Relaxed structures from a DFT study of C on Ti's site in Pb2ZrTiO6 (R3m)

They can include metastable forms and reference structures, such as a clean host or a free molecule. Learned potentials proposed many of the starting structures, and made any amorphous part.

A periodic cell (CO36Pb12Ti5Zr6), relaxed in r2SCAN:
60
Lattice="5.7339 -6.621 -4.7477 -2.867 8.2762 -4.7477 5.7339 6.621 4.7477" pbc="T T T"
Pb 2.896 1.669 -9.396
O 4.3 2.498 -7.703
Pb 2.871 4.532 -7.285
O 5.591 -1.561 -5.373
O 1.433 5.646 -5.342
O 4.301 5.617 -5.345
O 7.13 5.757 -5.319
O 1.746 0.996 -5.186
O 3.991 0.988 -5.197
C 2.87 1.643 -5.231
O 2.878 2.935 -5.193
Pb 5.765 3.294 -4.805
Zr 8.603 4.904 -3.951
Zr 5.769 -0.046 -3.838
Zr 2.864 5.042 -3.834
O 8.618 6.631 -2.972
O 7.164 9.1 -2.975
O 4.203 -0.89 -2.873
O 7.243 -0.9 -2.88
O 5.709 1.724 -2.886
O 7.088 4.032 -2.92
O 1.371 4.082 -2.866
O 4.373 4.064 -2.885
O 2.884 6.731 -2.879
O 1.556 9.052 -2.873
O 4.195 9.063 -2.903
Pb 8.586 1.652 -2.469
Pb -0.34 6.819 -2.533
Pb 6.1 6.905 -2.526
Pb 2.834 1.699 -2.318
Ti 5.729 3.418 -1.57
Ti 2.935 -1.671 -1.534
Ti 8.553 -1.727 -1.488
Ti -0.014 3.369 -1.535
Ti 2.882 8.232 -1.509
O 8.491 -0.055 -0.569
O 7.132 2.48 -0.638
O 10.007 2.531 -0.596
O 4.314 2.563 -0.577
O 5.856 5.04 -0.596
O 1.395 7.488 -0.559
O 4.382 7.511 -0.57
O 2.884 9.919 -0.631
O 4.346 12.373 -0.584
O 2.939 -0.023 -0.543
O 1.431 2.606 -0.52
Pb 5.76 0.053 -0.077
Pb 2.848 4.94 -0.064
Pb 8.599 4.944 -0.052
Pb 5.708 9.978 -0.055
Zr 8.525 1.69 0.794
Zr 2.973 1.692 0.876
Zr 5.688 6.609 0.935
O 8.548 3.424 1.834
O 2.893 3.453 1.845
O 4.395 10.68 1.824
O 7.239 5.745 1.896
O 4.209 5.756 1.889
O 5.758 8.377 1.9
Pb 5.813 3.351 2.286

A periodic cell (CO36Pb12Ti5Zr6, charge +2), relaxed in r2SCAN:
60
Lattice="5.7339 -6.621 -4.7477 -2.867 8.2762 -4.7477 5.7339 6.621 4.7477" pbc="T T T"
O 3.942 3.2 -7.776
O 2.9 0.083 -7.284
Pb 2.303 4.133 -6.913
C 2.883 0.513 -6.048
O 1.606 5.813 -5.466
O 3.976 0.779 -5.444
O 7.296 5.954 -5.271
O 5.62 -1.68 -5.224
O 4.498 5.691 -5.143
O 2.628 3.322 -5.007
Pb 5.836 3.241 -4.901
Pb 3.174 -2.004 -4.788
Zr 8.618 4.944 -3.925
Zr 2.92 5.038 -3.858
Zr 5.837 -0.118 -3.782
O 0.174 1.774 -2.964
O 5.667 1.794 -2.963
O 3.233 -3.347 -2.887
O 6.922 4.281 -2.926
O 1.155 4.384 -2.883
O 7.05 8.979 -2.94
O 7.277 -0.918 -2.759
O 4.168 -0.715 -2.814
O 2.737 6.796 -2.829
O 1.313 9.048 -2.796
O 4.022 9.166 -2.826
Pb 3.074 1.774 -2.714
O 4.197 4.068 -2.67
Pb 5.768 6.537 -2.55
Pb 8.855 1.641 -2.545
Pb 0.172 6.671 -2.515
Ti 5.76 3.335 -1.552
Ti 8.566 -1.714 -1.481
Ti 2.854 -1.57 -1.489
Ti 0.137 3.363 -1.529
Ti 2.861 8.288 -1.495
O 1.648 2.657 -0.758
O 7.467 7.174 -0.691
O 10.196 2.339 -0.593
O 7.265 2.619 -0.626
O 4.303 7.513 -0.553
O 8.614 -0.023 -0.549
O 4.451 2.364 -0.535
O 5.622 4.97 -0.547
O 1.357 7.431 -0.536
O 2.675 9.937 -0.468
O 4.438 12.32 -0.455
O 2.895 -0.068 -0.412
Pb 5.445 0.02 -0.145
Pb 11.287 0.211 -0.065
Pb 3.05 5.073 -0.122
Pb 5.7 9.971 0.017
Zr 8.355 1.505 0.766
Zr 2.875 1.82 0.808
Zr 5.852 6.572 0.877
O 3.18 3.527 1.868
O 7.24 5.547 1.944
O 4.312 5.924 1.905
O 4.235 10.574 1.936
Pb 5.654 3.42 2.288

A periodic cell (CO36Pb12Ti5Zr6, charge -2), relaxed in r2SCAN:
60
Lattice="5.7339 -6.621 -4.7477 -2.867 8.2762 -4.7477 5.7339 6.621 4.7477" pbc="T T T"
O 4.32 2.501 -7.773
Pb 2.934 4.341 -7.261
O 5.517 -1.556 -5.308
O 1.421 5.534 -5.294
O 4.305 5.701 -5.272
O 7.137 5.767 -5.35
O 1.685 1 -5.191
O 4.031 0.974 -5.143
O 2.884 3.015 -5.146
Pb 2.885 -1.615 -4.764
C 2.864 1.668 -4.771
Pb 0.073 3.33 -4.761
Pb 5.752 3.264 -4.794
Pb 2.862 8.208 -4.769
Zr 5.719 -0.021 -3.828
Zr 2.867 4.974 -3.81
O 8.618 6.653 -3.095
O 7.203 9.114 -3.094
O 7.254 -0.889 -2.894
O 5.715 1.763 -2.855
O 7.115 4.071 -2.941
O 2.805 6.734 -2.883
O 4.208 9.051 -2.892
O 1.551 9.163 -2.933
O 1.585 -0.75 -2.8
O 1.406 4.025 -2.786
O 4.39 4.086 -2.824
O 4.215 -0.796 -2.749
Pb 2.763 1.557 -2.46
Pb 8.57 1.637 -2.478
Pb 6.333 6.941 -2.476
Pb -0.504 7.007 -2.525
Ti 5.751 3.453 -1.55
Ti 2.93 -1.77 -1.466
Ti 8.53 -1.743 -1.502
Ti -0.044 3.413 -1.473
Ti 2.866 8.192 -1.503
O 7.178 2.492 -0.666
O 9.964 2.504 -0.662
O 2.792 9.901 -0.653
O 8.55 -0.035 -0.62
O 5.981 5.095 -0.593
O 4.345 12.279 -0.641
O 1.378 7.514 -0.537
O 4.298 7.507 -0.506
O 4.457 2.771 -0.38
O 2.98 -0.296 -0.275
O 1.26 2.728 -0.299
Pb 2.831 4.942 -0.016
Zr 2.927 1.664 0.617
Zr 2.906 11.484 0.725
Zr 8.486 1.712 0.781
Zr 5.735 6.615 0.907
O 8.624 3.445 1.792
O 4.405 10.672 1.805
O 2.915 3.394 1.865
O 4.247 5.721 1.851
O 5.835 8.357 1.941
Pb 5.529 3.167 2.159
Pb 5.693 6.626 4.683

A periodic cell (CO36Pb12Ti5Zr6, charge -1, atomic moments summing to 0.7 μB), relaxed in r2SCAN:
60
Lattice="5.7339 -6.621 -4.7477 -2.867 8.2762 -4.7477 5.7339 6.621 4.7477" pbc="T T T"
O 4.308 2.49 -7.729
Pb 2.904 4.421 -7.263
O 5.587 -1.558 -5.349
O 1.413 5.614 -5.306
O 4.31 5.664 -5.312
O 7.145 5.775 -5.333
O 1.718 1.004 -5.156
O 4.019 0.983 -5.155
O 2.89 2.987 -5.186
C 2.879 1.671 -5.026
Pb 5.751 3.285 -4.793
Pb 0.009 3.371 -4.791
Zr 8.609 4.881 -3.973
Zr 5.743 -0.044 -3.842
Zr 2.869 5.026 -3.834
O 8.625 6.648 -3.017
O 7.189 9.1 -3.034
O 7.254 -0.872 -2.885
O 5.729 1.735 -2.886
O 7.102 4.048 -2.924
O 4.38 4.056 -2.882
O 2.865 6.728 -2.871
O 1.562 9.077 -2.882
O 4.21 9.053 -2.909
O 4.199 -0.873 -2.835
O 1.415 4.023 -2.84
Pb 8.552 1.622 -2.474
Pb -0.451 6.889 -2.516
Pb 6.226 6.934 -2.493
Pb 2.77 1.693 -2.381
Ti 5.723 3.42 -1.564
Ti 2.944 -1.678 -1.502
Ti 8.552 -1.733 -1.493
Ti -0.023 3.381 -1.511
Ti 2.876 8.218 -1.507
O 8.514 -0.04 -0.596
O 7.128 2.465 -0.645
O 9.983 2.537 -0.622
O 5.882 5.035 -0.577
O 2.881 9.925 -0.645
O 4.325 12.362 -0.609
O 2.932 -0.089 -0.468
O 1.368 2.622 -0.452
O 4.342 2.614 -0.538
O 1.417 7.509 -0.522
O 4.354 7.521 -0.539
Pb 5.773 0.008 -0.055
Pb 0.036 0.015 0.008
Pb 2.836 4.958 -0.048
Pb 8.602 4.962 -0.038
Zr 2.987 1.7 0.824
Zr 8.519 1.702 0.772
Zr 5.703 6.617 0.908
O 8.532 3.424 1.822
O 4.419 10.706 1.806
O 2.875 3.442 1.853
O 4.219 5.746 1.864
O 7.253 5.779 1.908
O 5.779 8.367 1.922
Pb 5.81 3.342 2.278

A periodic cell (CO36Pb12Ti5Zr6, charge +1, atomic moments summing to 0.8 μB), relaxed in r2SCAN:
60
Lattice="5.7339 -6.621 -4.7477 -2.867 8.2762 -4.7477 5.7339 6.621 4.7477" pbc="T T T"
O 4.107 2.733 -7.81
Pb 2.579 4.171 -7.159
C 2.855 0.516 -6.031
O 3.945 0.776 -5.422
O 5.609 -1.649 -5.255
O 4.417 5.779 -5.16
O 7.239 5.954 -5.243
O 2.526 3.44 -5.146
O 1.428 6.067 -5.142
Pb 5.855 3.21 -4.88
Pb 0.075 3.35 -4.808
Pb 3.116 -1.982 -4.715
Zr 8.632 4.915 -3.912
Zr 2.894 5.021 -3.878
Zr 5.834 -0.119 -3.813
O 5.678 1.777 -2.968
O 7.101 8.976 -2.996
O 0.187 1.78 -2.937
O 6.925 4.248 -2.939
O 1.169 4.355 -2.867
O 1.389 8.964 -2.883
O 3.145 -3.322 -2.788
O 7.302 -0.9 -2.819
O 4.195 -0.756 -2.805
O 4.077 9.156 -2.789
O 4.225 4.065 -2.728
O 2.848 6.753 -2.749
Pb 3.07 1.707 -2.598
Pb 5.733 6.522 -2.566
Pb 8.82 1.656 -2.497
Pb 0.173 6.673 -2.55
O 8.602 6.661 -2.502
Ti 5.768 3.343 -1.554
Ti 8.553 -1.688 -1.475
Ti 2.882 -1.571 -1.455
Ti 0.111 3.367 -1.525
Ti 2.891 8.276 -1.495
O 1.609 2.721 -0.659
O 7.434 7.224 -0.685
O 8.564 0.014 -0.581
O 2.812 0.084 -0.594
O 4.439 2.394 -0.577
O 10.185 2.36 -0.56
O 7.269 2.614 -0.628
O 5.631 4.979 -0.572
O 1.333 7.463 -0.554
O 4.32 7.534 -0.517
O 2.647 9.944 -0.481
O 4.349 12.394 -0.457
Pb 5.513 -0.039 -0.124
Pb 11.333 0.128 -0.098
Pb 3.022 5.013 -0.118
Zr 8.411 1.542 0.821
Zr 2.911 1.772 0.805
Zr 5.832 6.598 0.87
O 3.099 3.479 1.903
O 7.228 5.558 1.885
O 4.323 5.865 1.91
O 4.226 10.581 1.955
Pb 5.673 3.495 2.31

A periodic cell (CO36Pb12Ti5Zr6, charge +2), relaxed in HSE06:
60
Lattice="5.7339 -6.621 -4.7477 -2.867 8.2762 -4.7477 5.7339 6.621 4.7477" pbc="T T T"
O 3.905 3.275 -7.807
Pb 2.264 4.116 -6.887
C 2.863 0.488 -6.071
O 3.946 0.749 -5.486
O 1.589 5.81 -5.475
O 7.286 5.928 -5.286
O 5.637 -1.69 -5.216
O 4.496 5.738 -5.137
O 2.662 3.342 -5.016
Pb 5.828 3.235 -4.849
Pb 3.191 -1.985 -4.748
Pb -0.033 3.355 -4.693
Zr 8.614 4.937 -3.924
Zr 2.915 5.031 -3.857
Zr 5.858 -0.116 -3.761
O 0.186 1.767 -2.992
O 5.657 1.781 -2.957
O 7.04 8.992 -2.96
O 3.255 -3.37 -2.91
O 6.939 4.251 -2.929
O 1.17 4.377 -2.879
O 7.305 -0.902 -2.765
O 4.183 -0.733 -2.84
O 2.708 6.799 -2.84
O 1.295 9.062 -2.824
O 4.016 9.142 -2.834
Pb 3.091 1.777 -2.68
O 4.233 4.083 -2.706
O 8.608 6.675 -2.561
Pb 8.876 1.646 -2.521
Pb 5.763 6.507 -2.538
Pb 0.193 6.656 -2.486
Ti 8.558 -1.709 -1.451
Ti 2.841 -1.559 -1.464
Ti 5.76 3.338 -1.525
Ti 0.153 3.367 -1.518
Ti 2.868 8.282 -1.482
O 1.631 2.642 -0.776
O 7.462 7.16 -0.725
O 8.631 -0.016 -0.554
O 10.209 2.342 -0.63
O 7.243 2.6 -0.625
O 5.638 4.97 -0.562
O 4.283 7.5 -0.576
O 4.421 2.401 -0.547
O 1.357 7.436 -0.54
O 2.693 9.93 -0.481
O 4.43 12.333 -0.474
O 2.9 -0.064 -0.435
Pb 5.426 0.023 -0.085
Pb 3.06 5.09 -0.07
Pb 11.284 0.231 -0.036
Zr 8.328 1.494 0.764
Zr 2.854 1.847 0.825
Zr 5.88 6.564 0.891
O 3.173 3.543 1.869
O 7.265 5.555 1.935
O 4.335 5.922 1.884
O 4.255 10.579 1.901
Pb 5.636 3.423 2.32

A periodic cell (CO36Pb12Ti5Zr6, charge +1, net moment 1 μB), relaxed in HSE06:
60
Lattice="5.7339 -6.621 -4.7477 -2.867 8.2762 -4.7477 5.7339 6.621 4.7477" pbc="T T T"
O 4.097 2.762 -7.838
Pb 2.548 4.134 -7.149
C 2.836 0.491 -6.059
O 3.916 0.75 -5.467
O 7.226 5.931 -5.262
O 5.631 -1.654 -5.245
O 4.41 5.81 -5.165
O 2.53 3.467 -5.143
O 1.404 6.085 -5.136
Pb 5.851 3.218 -4.824
Pb 0.072 3.354 -4.759
Pb 3.107 -1.958 -4.667
Zr 8.635 4.91 -3.909
Zr 2.889 5.021 -3.869
Zr 5.848 -0.114 -3.794
O 0.199 1.771 -2.964
O 5.671 1.763 -2.965
O 7.099 8.993 -3.025
O 6.95 4.213 -2.94
O 1.191 4.348 -2.859
O 1.38 8.979 -2.901
O 3.154 -3.335 -2.808
O 7.318 -0.889 -2.824
O 4.2 -0.766 -2.818
O 4.269 4.088 -2.774
O 2.835 6.767 -2.767
O 4.081 9.135 -2.796
Pb 3.068 1.701 -2.57
Pb 5.719 6.486 -2.555
Pb 8.833 1.662 -2.467
O 8.581 6.635 -2.53
Pb 0.195 6.664 -2.514
Ti 5.769 3.342 -1.534
Ti 0.119 3.377 -1.506
Ti 2.906 8.273 -1.48
Ti 8.542 -1.689 -1.448
Ti 2.881 -1.556 -1.426
O 1.584 2.703 -0.67
O 7.429 7.207 -0.725
O 8.576 0.015 -0.59
O 2.814 0.091 -0.607
O 4.409 2.436 -0.593
O 10.188 2.373 -0.595
O 7.246 2.599 -0.623
O 5.649 4.979 -0.595
O 1.345 7.463 -0.557
O 4.308 7.52 -0.538
O 2.677 9.943 -0.495
O 4.333 12.415 -0.478
Pb 5.514 -0.045 -0.07
Pb 11.334 0.135 -0.082
Pb 3.014 5.023 -0.054
Zr 8.393 1.534 0.82
Zr 2.909 1.785 0.814
Zr 5.844 6.59 0.874
O 3.084 3.492 1.894
O 7.243 5.57 1.868
O 4.335 5.858 1.885
O 4.258 10.593 1.919
Pb 5.67 3.497 2.35

A periodic cell (CO36Pb12Ti5Zr6), relaxed in HSE06:
60
Lattice="5.7339 -6.621 -4.7477 -2.867 8.2762 -4.7477 5.7339 6.621 4.7477" pbc="T T T"
Pb 2.901 1.671 -9.383
O 4.303 2.51 -7.734
Pb 2.891 4.534 -7.26
O 5.602 -1.567 -5.378
O 4.296 5.634 -5.346
O 1.431 5.667 -5.337
O 7.122 5.754 -5.336
O 1.751 0.998 -5.189
O 3.977 0.989 -5.194
C 2.869 1.64 -5.231
O 2.872 2.921 -5.192
Pb 5.756 3.287 -4.758
Pb -0.018 3.362 -4.762
Zr 8.598 4.901 -3.946
Zr 5.772 -0.055 -3.826
Zr 2.867 5.047 -3.819
O 8.625 6.631 -3.003
O 7.158 9.096 -3.006
O 4.206 -0.904 -2.885
O 7.239 -0.909 -2.891
O 5.715 1.717 -2.908
O 7.084 4.04 -2.925
O 1.364 4.093 -2.886
O 4.371 4.065 -2.893
O 2.886 6.729 -2.88
O 1.553 9.043 -2.888
O 4.207 9.056 -2.918
Pb -0.341 6.807 -2.513
Pb 6.104 6.931 -2.513
Pb 8.581 1.658 -2.44
Pb 2.834 1.697 -2.303
Ti 2.944 -1.672 -1.515
Ti 8.554 -1.731 -1.477
Ti -0.014 3.373 -1.523
Ti 5.728 3.429 -1.549
Ti 2.879 8.234 -1.491
O 8.495 -0.062 -0.588
O 2.938 -0.033 -0.562
O 7.129 2.493 -0.646
O 10.011 2.541 -0.614
O 1.425 2.604 -0.553
O 4.317 2.557 -0.595
O 5.832 5.024 -0.592
O 1.41 7.482 -0.564
O 4.367 7.507 -0.576
O 2.886 9.912 -0.637
O 4.349 12.368 -0.607
Pb 5.763 0.045 -0.041
Pb 8.598 4.946 -0.01
Pb 2.854 4.951 -0.034
Zr 8.524 1.696 0.79
Zr 2.982 1.699 0.875
Zr 5.682 6.609 0.941
O 2.875 3.449 1.837
O 8.558 3.419 1.827
O 4.397 10.693 1.814
O 7.231 5.742 1.875
O 4.206 5.756 1.873
O 5.75 8.377 1.881
Pb 5.831 3.358 2.306

A periodic cell (CO36Pb12Ti5Zr6, charge -1, net moment 1 μB), relaxed in HSE06:
60
Lattice="5.7339 -6.621 -4.7477 -2.867 8.2762 -4.7477 5.7339 6.621 4.7477" pbc="T T T"
O 4.309 2.494 -7.771
Pb 2.91 4.383 -7.246
O 7.136 5.771 -5.352
O 5.593 -1.568 -5.347
O 1.413 5.636 -5.298
O 4.313 5.677 -5.308
O 1.717 1.003 -5.173
O 4.015 0.982 -5.16
O 2.888 2.984 -5.189
C 2.877 1.667 -4.995
Pb 2.867 -1.655 -4.731
Pb 5.746 3.276 -4.747
Pb 0.017 3.366 -4.746
Zr 8.61 4.871 -3.974
Zr 5.744 -0.048 -3.826
Zr 2.872 5.029 -3.816
O 8.627 6.645 -3.059
O 7.19 9.101 -3.073
O 7.249 -0.88 -2.896
O 5.727 1.728 -2.898
O 1.412 4.027 -2.856
O 4.376 4.051 -2.882
O 7.097 4.056 -2.934
O 2.866 6.726 -2.87
O 1.548 9.071 -2.895
O 4.21 9.056 -2.927
O 4.201 -0.877 -2.842
Pb 8.55 1.621 -2.464
Pb -0.476 6.92 -2.495
Pb 6.261 6.968 -2.485
Pb 2.762 1.691 -2.39
Ti 2.955 -1.682 -1.479
Ti 8.549 -1.738 -1.478
Ti -0.024 3.389 -1.487
Ti 5.723 3.43 -1.538
Ti 2.873 8.217 -1.486
O 7.142 2.486 -0.661
O 2.88 9.921 -0.655
O 8.517 -0.041 -0.623
O 9.984 2.541 -0.643
O 5.871 5.026 -0.584
O 4.331 12.355 -0.633
O 2.935 -0.108 -0.48
O 1.356 2.629 -0.471
O 4.36 2.609 -0.541
O 1.429 7.503 -0.531
O 4.337 7.516 -0.546
Pb 0.039 0.02 0.009
Pb 5.764 0 -0.008
Pb 2.835 4.972 -0.011
Zr 2.995 1.71 0.82
Zr 8.512 1.704 0.773
Zr 5.696 6.619 0.911
O 2.863 3.436 1.847
O 8.549 3.418 1.814
O 4.418 10.713 1.8
O 4.222 5.745 1.851
O 7.246 5.783 1.889
O 5.783 8.365 1.902
Pb 5.819 3.339 2.291

A periodic cell (CO36Pb12Ti5Zr6, charge -2), relaxed in HSE06:
60
Lattice="5.7339 -6.621 -4.7477 -2.867 8.2762 -4.7477 5.7339 6.621 4.7477" pbc="T T T"
O 4.313 2.501 -7.81
Pb 2.932 4.307 -7.241
O 7.133 5.762 -5.376
O 5.527 -1.558 -5.31
O 1.426 5.55 -5.29
O 4.318 5.7 -5.275
O 1.689 0.999 -5.193
O 4.031 0.978 -5.145
O 2.885 3.011 -5.141
C 2.868 1.666 -4.771
Pb 2.886 -1.622 -4.711
Pb 0.077 3.333 -4.715
Pb 5.745 3.26 -4.742
Pb 2.852 8.206 -4.731
Zr 5.72 -0.026 -3.815
Zr 2.871 4.975 -3.795
O 8.617 6.653 -3.125
O 7.2 9.112 -3.125
O 7.116 4.072 -2.955
O 1.538 9.164 -2.952
O 7.249 -0.896 -2.903
O 5.718 1.754 -2.867
O 2.812 6.73 -2.884
O 4.205 9.053 -2.913
O 4.207 -0.803 -2.772
O 1.576 -0.75 -2.815
O 1.403 4.031 -2.8
O 4.394 4.083 -2.831
Pb 2.751 1.549 -2.463
Pb -0.529 7.027 -2.503
Pb 6.361 6.957 -2.464
Pb 8.577 1.648 -2.448
Ti 8.525 -1.747 -1.488
Ti -0.043 3.426 -1.451
Ti 5.748 3.46 -1.528
Ti 2.868 8.188 -1.482
Ti 2.939 -1.776 -1.437
O 7.184 2.509 -0.675
O 9.968 2.519 -0.673
O 2.807 9.899 -0.665
O 8.549 -0.043 -0.639
O 5.964 5.084 -0.594
O 4.355 12.288 -0.642
O 1.398 7.517 -0.536
O 4.286 7.513 -0.514
O 4.471 2.753 -0.403
O 2.98 -0.295 -0.299
O 1.253 2.732 -0.322
Pb 2.828 4.956 0.017
Zr 2.93 1.676 0.615
Zr 2.905 11.477 0.723
Zr 8.479 1.716 0.778
Zr 5.736 6.613 0.909
O 2.915 3.396 1.84
O 8.622 3.43 1.797
O 4.248 5.727 1.836
O 4.398 10.674 1.792
O 5.837 8.351 1.925
Pb 5.519 3.159 2.183
Pb 5.698 6.626 4.677

A periodic cell (CO36Pb12Ti5Zr6, charge +2), relaxed in DD-RSH-CAM:
60
Lattice="5.7339 -6.621 -4.7477 -2.867 8.2762 -4.7477 5.7339 6.621 4.7477" pbc="T T T"
O 3.872 3.316 -7.834
Pb 2.242 4.113 -6.875
C 2.828 0.463 -6.092
O 3.902 0.717 -5.511
O 1.56 5.801 -5.466
O 7.267 5.896 -5.285
O 5.666 -1.684 -5.228
O 4.477 5.786 -5.132
O 2.681 3.374 -5.025
Pb 5.822 3.228 -4.815
Pb 3.231 -1.975 -4.715
Pb -0.026 3.355 -4.677
Zr 8.615 4.92 -3.927
Zr 2.918 5.038 -3.862
Zr 5.876 -0.125 -3.738
O 7.035 9.023 -2.988
O 3.261 -3.397 -2.92
O 4.208 -0.776 -2.856
O 5.648 1.769 -2.948
O 6.956 4.215 -2.927
O 1.186 4.354 -2.88
O 1.297 9.075 -2.862
O 7.346 -0.879 -2.766
O 2.672 6.798 -2.833
O 4.015 9.104 -2.83
O 4.258 4.1 -2.731
Pb 3.108 1.787 -2.636
O 8.564 6.652 -2.567
Pb 8.913 1.649 -2.501
Pb 5.755 6.478 -2.507
Pb 0.204 6.642 -2.458
Ti 2.845 -1.561 -1.457
Ti 5.767 3.337 -1.523
Ti 0.166 3.377 -1.522
Ti 2.866 8.277 -1.48
Ti 8.555 -1.699 -1.437
O 1.624 2.63 -0.784
O 10.232 2.354 -0.652
O 7.438 7.149 -0.745
O 8.673 0 -0.564
O 4.399 2.433 -0.563
O 7.223 2.58 -0.622
O 5.655 4.971 -0.576
O 4.254 7.478 -0.587
O 2.919 -0.056 -0.463
O 1.335 7.455 -0.54
O 2.703 9.924 -0.491
O 4.412 12.349 -0.494
Pb 5.38 0.028 -0.059
Pb 11.285 0.26 -0.019
Pb 3.095 5.117 -0.033
Zr 8.295 1.485 0.767
Zr 2.837 1.88 0.833
Zr 5.912 6.56 0.896
O 5.904 8.385 1.743
O 3.158 3.553 1.884
O 7.292 5.568 1.932
O 4.368 5.898 1.869
O 4.282 10.587 1.875
Pb 5.619 3.428 2.35

A periodic cell (CO36Pb12Ti5Zr6, charge +1, net moment 1 μB), relaxed in DD-RSH-CAM:
60
Lattice="5.7339 -6.621 -4.7477 -2.867 8.2762 -4.7477 5.7339 6.621 4.7477" pbc="T T T"
O 4.082 2.796 -7.862
Pb 2.535 4.145 -7.14
C 2.803 0.467 -6.088
O 3.875 0.717 -5.5
O 7.211 5.899 -5.27
O 5.663 -1.65 -5.249
O 4.398 5.853 -5.156
O 2.535 3.506 -5.143
O 1.384 6.088 -5.127
Pb 5.849 3.21 -4.799
Pb 0.091 3.352 -4.736
Pb 3.127 -1.949 -4.639
Zr 8.641 4.895 -3.912
Zr 2.894 5.029 -3.865
Zr 5.863 -0.124 -3.774
O 7.093 9.031 -3.055
O 0.183 1.768 -2.977
O 5.659 1.754 -2.96
O 6.975 4.172 -2.939
O 1.209 4.332 -2.855
O 1.38 8.996 -2.913
O 3.142 -3.343 -2.82
O 7.344 -0.869 -2.816
O 4.217 -0.794 -2.824
O 4.3 4.118 -2.792
O 2.79 6.776 -2.768
O 4.082 9.098 -2.794
Pb 3.067 1.699 -2.534
Pb 5.703 6.453 -2.526
O 8.541 6.622 -2.549
Pb 0.209 6.656 -2.485
Pb 8.853 1.667 -2.438
Ti 5.772 3.337 -1.534
Ti 0.13 3.386 -1.507
Ti 2.906 8.272 -1.476
Ti 8.54 -1.686 -1.438
Ti 2.88 -1.554 -1.425
O 7.408 7.191 -0.752
O 1.577 2.683 -0.684
O 8.616 0.022 -0.594
O 2.845 0.097 -0.618
O 10.203 2.385 -0.621
O 4.389 2.466 -0.607
O 7.231 2.581 -0.63
O 5.672 4.972 -0.608
O 4.293 7.494 -0.556
O 1.338 7.477 -0.548
O 2.698 9.933 -0.497
O 4.324 12.424 -0.498
Pb 11.326 0.147 -0.067
Pb 5.482 -0.058 -0.049
Pb 3.036 5.029 -0.015
Zr 8.359 1.534 0.821
Zr 2.905 1.803 0.819
Zr 5.856 6.586 0.875
O 3.062 3.503 1.897
O 7.263 5.591 1.867
O 4.358 5.833 1.871
O 4.289 10.614 1.9
Pb 5.66 3.512 2.375

A periodic cell (CO36Pb12Ti5Zr6, charge -1, net moment 1 μB), relaxed in DD-RSH-CAM:
60
Lattice="5.7339 -6.621 -4.7477 -2.867 8.2762 -4.7477 5.7339 6.621 4.7477" pbc="T T T"
O 4.311 2.498 -7.821
Pb 2.921 4.301 -7.25
O 7.144 5.775 -5.369
O 5.612 -1.593 -5.314
O 1.407 5.669 -5.262
O 4.33 5.699 -5.268
O 1.73 1.011 -5.192
O 4.006 0.985 -5.159
O 2.892 2.976 -5.187
C 2.876 1.663 -4.994
Pb 2.856 -1.651 -4.693
Pb 5.743 3.265 -4.702
Pb 0.032 3.369 -4.701
Pb 2.887 8.266 -4.721
Zr 8.608 4.853 -3.982
Zr 5.748 -0.064 -3.809
Zr 2.883 5.046 -3.792
O 8.629 6.651 -3.114
O 7.192 9.108 -3.126
O 7.256 -0.884 -2.882
O 5.749 1.723 -2.913
O 1.411 4.029 -2.858
O 4.375 4.037 -2.867
O 7.085 4.073 -2.935
O 2.876 6.737 -2.851
O 1.532 9.06 -2.895
O 4.214 9.071 -2.935
O 4.193 -0.874 -2.831
Pb -0.544 6.97 -2.506
Pb 6.344 7.011 -2.509
Pb 8.544 1.605 -2.441
Pb 2.718 1.682 -2.409
Ti 2.974 -1.69 -1.463
Ti 8.54 -1.747 -1.471
Ti -0.028 3.402 -1.476
Ti 5.718 3.438 -1.528
Ti 2.867 8.209 -1.47
O 7.156 2.499 -0.674
O 9.998 2.536 -0.658
O 2.872 9.928 -0.657
O 4.331 12.348 -0.653
O 8.521 -0.04 -0.632
O 5.847 4.999 -0.568
O 2.917 -0.116 -0.49
O 1.353 2.624 -0.491
O 4.372 2.585 -0.547
O 1.459 7.493 -0.507
O 4.31 7.52 -0.528
Pb 0.045 0.024 -0.068
Pb 2.816 4.982 0.007
Zr 3.018 1.728 0.803
Zr 8.494 1.719 0.752
Zr 5.673 6.61 0.899
O 8.565 3.419 1.814
O 4.21 5.744 1.846
O 4.419 10.72 1.802
O 2.849 3.429 1.859
O 7.24 5.783 1.863
O 5.797 8.365 1.88
Pb 5.824 3.345 2.306

A periodic cell (CO36Pb12Ti5Zr6, charge -2), relaxed in DD-RSH-CAM:
60
Lattice="5.7339 -6.621 -4.7477 -2.867 8.2762 -4.7477 5.7339 6.621 4.7477" pbc="T T T"
O 4.309 2.504 -7.855
Pb 2.931 4.258 -7.226
O 7.134 5.756 -5.395
O 5.536 -1.566 -5.3
O 1.429 5.565 -5.271
O 4.332 5.708 -5.261
O 1.702 0.998 -5.188
O 4.025 0.983 -5.133
O 2.884 2.999 -5.125
C 2.868 1.66 -4.782
Pb 2.891 -1.626 -4.676
Pb 0.081 3.341 -4.685
Pb 5.744 3.262 -4.7
Pb 2.835 8.209 -4.703
Zr 5.734 -0.04 -3.804
Zr 2.879 4.995 -3.778
O 8.613 6.649 -3.163
O 7.193 9.114 -3.158
O 7.116 4.078 -2.957
O 1.523 9.171 -2.962
O 7.257 -0.906 -2.894
O 5.731 1.748 -2.879
O 2.82 6.742 -2.871
O 4.199 9.063 -2.926
O 4.203 -0.808 -2.783
O 1.575 -0.746 -2.835
O 1.398 4.037 -2.809
O 4.4 4.077 -2.83
Pb 2.721 1.527 -2.476
Pb 6.403 6.981 -2.455
Pb -0.572 7.058 -2.5
Pb 8.586 1.652 -2.43
Ti 8.516 -1.747 -1.48
Ti 5.747 3.461 -1.522
Ti 2.87 8.184 -1.47
Ti 2.949 -1.78 -1.419
Ti -0.04 3.435 -1.444
O 7.196 2.518 -0.682
O 9.973 2.525 -0.68
O 2.808 9.902 -0.676
O 8.556 -0.045 -0.646
O 5.947 5.064 -0.583
O 4.366 12.289 -0.637
O 1.422 7.515 -0.523
O 4.277 7.519 -0.509
O 4.481 2.728 -0.421
O 2.98 -0.292 -0.314
O 1.247 2.733 -0.338
Pb 2.821 4.962 0.033
Zr 2.933 1.692 0.594
Zr 2.907 11.464 0.709
Zr 8.466 1.727 0.773
Zr 5.717 6.602 0.906
O 2.919 3.399 1.831
O 8.628 3.427 1.807
O 4.237 5.73 1.83
O 4.397 10.677 1.794
O 5.846 8.353 1.903
Pb 5.498 3.148 2.196
Pb 5.69 6.624 4.641
